Relaxed structures: Ga4PAsSb2

In Ga4PAsSb2, every Ga atom was replaced by B or Al. Each began in the structure of Ga4PAsSb2, and the atoms and the lattice relaxed within its symmetry.

B4PAsSb2 (Amm2), relaxed in PBEsol:
{"group": "Amm2", "cell": {"a": 3.48, "b": 6.96, "c": 9.924}, "sites": [["As", "2a", 0, 0, 0.8754], ["B", "2b", 0.5, 0, 0.4831], ["B", "2b", 0.5, 0, 0.9894], ["B", "4d", 0, 0.2418, 0.2638], ["P", "2a", 0, 0, 0.3744], ["Sb", "4e", 0.5, 0.2494, 0.1251]]}

Al4PAsSb2 (Amm2), held on the lattice of Ga4PAsSb2, relaxed in r2SCAN:
{"group": "Amm2", "cell": {"a": 4.132, "b": 8.265, "c": 11.713}, "sites": [["Al", "2b", 0.5, 0, 0.4864], ["Al", "2b", 0.5, 0, 0.9902], ["Al", "4d", 0, 0.2445, 0.2618], ["As", "2a", 0, 0, 0.8743], ["P", "2a", 0, 0, 0.3755], ["Sb", "4e", 0.5, 0.2496, 0.625]]}

Al4PAsSb2 (Amm2), held on the lattice of Ga4PAsSb2, relaxed in PBEsol:
{"group": "Amm2", "cell": {"a": 4.119, "b": 8.244, "c": 11.684}, "sites": [["Al", "2b", 0.5, 0, 0.4861], ["Al", "2b", 0.5, 0, 0.9902], ["Al", "4d", 0, 0.2442, 0.2619], ["As", "2a", 0, 0, 0.8741], ["P", "2a", 0, 0, 0.3757], ["Sb", "4e", 0.5, 0.2494, 0.625]]}
